Crystal record: CsNa2F3 (P-3m1)

CsNa2F3 was built from KNa2Cl3 (P-3m1) by replacing K by Cs, then replacing Cl by F.

How was it computed?
r2SCAN: meta-GGA DFT (VASP), gave the structure
HSE06: hybrid DFT (Quantum ESPRESSO), at the r2SCAN geometry
PBEsol: plane-wave DFT (VASP), relaxed for itself
PET-MAD-S 1.6+D3(BJ): machine-learned potential, relaxed for itself

Computing times, on virtual CPUs of a shared Intel Xeon server
Method | k-points | One run
r2SCAN (VASP) | 9×9×3 | not given
PBEsol (VASP) | 9×9×3 | not given
rSCAN (GPAW) | 9×9×3 | not given
HSE06 (Quantum ESPRESSO) | 5×5×2 | 3.7 min on 12 CPUs
PBE0 (Quantum ESPRESSO) | 5×5×2 | 4.2 min on 12 CPUs
HSE06+BSE (VASP) | 8×8×3 | not given
PET-MAD-S 1.6+D3(BJ) | n/a | under 1 s on 1 CPU
One run is the wall time to compute the 6-atom cell from scratch, at fixed geometry with those k-points, plus any analysis of its bands, orbitals and charges, which differs between methods. The time of a method with +BSE in its name includes its semilocal bands and screening, but not the run whose gap it borrows.

The HSE06 k-mesh misses a band edge, which was reached by a step of 0.18 eV along the r2SCAN bands. Optical values are for the mean permittivity over polarisations, from direct transitions, broadened by 0.1 eV or more, and lack excitons, local fields and phonons. They have a k-mesh of their own (14×14×6), which can leave them a few per cent off. For HSE06 they come from the transitions of r2SCAN, all moved by the difference between the direct gaps, which can jump by a few tenths of an eV where that gap changes its k-point or its bands. The onset of absorption is not the band gap. In tests on known crystals, it was typically 23% too low in PBEsol and 8% too low in r2SCAN, but 9% too high with the hybrid HSE06. In tests on transparent crystals, the index at 589 nm was typically 11% too high in PBEsol and 6% too high in r2SCAN, and 3 or 4% off with the hybrid HSE06.

Where are the atoms?
The crystal is trigonal (P-3m1). Its primitive cell in extended XYZ format, in Å:
6
Lattice="3.5822 0 0 -1.7911 3.1023 0 0 0 8.8762" pbc="T T T"
Na 0 2.068 3.224
Na 1.791 1.034 5.652
F 0 0 4.438
F 0 2.068 6.863
F 1.791 1.034 2.013
Cs 0 0 0

Cs has 6 F at 2.89 Å; Na has 6 F at 2.40 Å.

What does the calculation predict?
Property | r2SCAN | HSE06 | PBEsol | PET-MAD-S 1.6+D3(BJ)
Band gap (eV) | 5.87 | 7.09 | 5.39 | n/a
Formation energy (eV/atom) | −2.833 | n/a | −2.610 | −2.876
Volume per atom (Å³) | 16.44 | n/a | 16.54 | 16.22
Onset of strong absorption (10 per μm), in eV | 7.51 | 8.65 | 6.66 | n/a
Reflectance at 589 nm (%) | 3.8 | 3.3 | 4.6 | n/a
Refractive index at 589 nm | 1.48 | 1.45 | 1.54 | n/a

In r2SCAN the gap is indirect; the valence edge is mainly F p; the conduction edge is mainly Cs d. Excitons were added by the Bethe-Salpeter equation (HSE06+BSE, in VASP), on PBEsol bands moved rigidly to the gap of HSE06. In tests, such excitons' binding energies lay up to 35% above those of published calculations. The ions are held still. In a polar crystal their screening weakens the real binding, at times severalfold if it is well under 1 eV. The equation's k-mesh and limited bands can put its refractive index 5% off, or 10% near the absorption edge. HSE06's gap is often 1 to 3 eV too narrow in a wide-gap crystal, and about 1 eV in a thin film, which puts the excitons too low by as much, and an index up to 15% too high. In HSE06+BSE, the lowest direct exciton's binding energy is 1.17 eV, the lowest bright exciton's energy is 6.19 eV, the onset of strong absorption is 6.01 eV and the mean refractive index at 589 nm is 1.57. The binding energy counts from the smallest direct gap, and that exciton is dark or weak.

What is known of its stability?
At 0 K, PBEsol finds no imaginary vibration at the zone centre.